Hexagonal HgPbTe2 from first principles

This crystal was built from HgZnSe2 (P63mc; itself made from ZnS by substitution) by replacing Se by Te, then replacing Zn by Pb.

Structure relaxed by PBEsol in the program VASP. Also run on that structure: the hybrid PBE0 (VASP). Relaxed separately: the machine-learned potential PET-OMAD-S.

Computing times, on virtual CPUs of a shared Intel Xeon server
Method | k-points | One run
PBEsol (VASP) | 6×6×2 | 89 s on 1 CPU
PBE0 (VASP) | 4×4×1 | 3.8 min on 2 CPUs
PET-OMAD-S | n/a | under 1 s on 1 CPU
One run is the wall time to compute the 8-atom cell from scratch, at fixed geometry with those k-points, plus any analysis of its bands, orbitals and charges, which differs between methods.

A machine-learned potential finds that this structure, once disturbed, distorts and gains at least 68 meV per atom. The PBE0 k-mesh misses a band edge, which was reached by a step of 0.28 eV along the PBEsol bands. Spin-orbit coupling is left out of the properties listed below, though the crystal holds Hg, Pb and Te.

data_HgPbTe2
_symmetry_space_group_name_H-M 'P63mc'
_symmetry_Int_Tables_number 186
_cell_length_a 4.592
_cell_length_b 4.592
_cell_length_c 17.425
_cell_angle_alpha 90
_cell_angle_beta 90
_cell_angle_gamma 120
loop_
_atom_site_label
_atom_site_fract_x
_atom_site_fract_y
_atom_site_fract_z
Pb1 0 0 0.4949
Te1 0.6667 0.3333 0.0819
Te2 0 0 0.3
Hg1 0.6667 0.3333 0.2483

Hg has 4 Te at 2.80 to 2.90 Å.

Band gap (eV): PBEsol gives 0.30, PBE0 gives 1.51
Formation energy (eV/atom): PBEsol gives −0.105, PET-OMAD-S gives −0.108
Volume per atom (Å³): PBEsol gives 39.78, PET-OMAD-S gives 39.95
Harmonic-mean electron mass (m_e): PBEsol gives 0.099
Harmonic-mean hole mass (m_e): PBEsol gives 0.44
Highest TO phonon at Γ (cm⁻¹): PBEsol gives 138, PET-OMAD-S gives 137

In PBEsol the gap is indirect; the valence edge is mainly Te p.

At 0 K, PBEsol finds a vibration that is very soft or unstable.